Computed properties of Fe3Pd2Pt4Ni3 (P2/m)

This crystal was built from Fe3Co2Pt4Ni3 (P2/m; itself made from FePt2Ni by substitution) by replacing Co by Pd.

We optimised the atoms and lattice with plane-wave PBEsol in our DFT code, keeping the symmetry. We then ran the hybrid HSE06 (our DFT code) on the result. For comparison we relaxed it with the machine-learned potential PET-OMat-S.

Computing times, on virtual CPUs of a shared AMD EPYC server
Method | k-points | One run
PBEsol (our DFT code) | 6×9×4 | 83 s on 2 CPUs
r2SCAN (VASP) | 6×9×4 | not given
HSE06 (our DFT code) | 6×9×4 | 1.8 min on 16 CPUs
PET-OMat-S | n/a | under 1 s on 1 CPU
One run is the wall time to compute the 12-atom cell from scratch, at fixed geometry with those k-points, plus any analysis of its bands, orbitals and charges, which differs between methods.

HSE06 tends to make a metal's bands too wide and its moments too large, so a GGA is often nearer to measurement. Bulk Fe3Pd2Pt4Ni3 was computed with parallel spins. At its relaxed geometry under PBEsol, the lower of two antiparallel starts ends within 15 meV per magnetic atom, so the true order is left open.

Formation energy (eV/atom): PBEsol gives −0.145, PET-OMat-S gives −0.173
Spin moment per atom (μB): PBEsol gives 1.16, HSE06 gives 1.32
Volume per atom (Å³): PBEsol gives 13.11, PET-OMat-S gives 13.62
Bulk modulus (GPa): PET-OMat-S gives 129

It has no band gap in PBEsol, and the states at the Fermi level are mainly Fe d and Ni d. It has none in HSE06 either. The force field EAM disagrees on the bulk modulus, giving 202 GPa.

At 0 K, PET-OMat-S finds no imaginary vibration in a supercell of 48 atoms.

The crystal is monoclinic (P2/m). Its primitive cell in POSCAR format:
Fe3Pd2Pt4Ni3
1.0
5.2565 0 -0.027
0 3.8066 0
-2.2101 0 7.8724
Fe Pd Ni Pt
3 2 3 4
Direct
0 0 0
0.6667 0 0.3326
0.3333 0 0.6674
0.8336 0.5 0.1649
0.1664 0.5 0.8351
0.335 0.5 0.1676
0 0.5 0.5
0.665 0.5 0.8324
0.1652 0 0.3326
0.5 0.5 0.5
0.8348 0 0.6674
0.5 0 0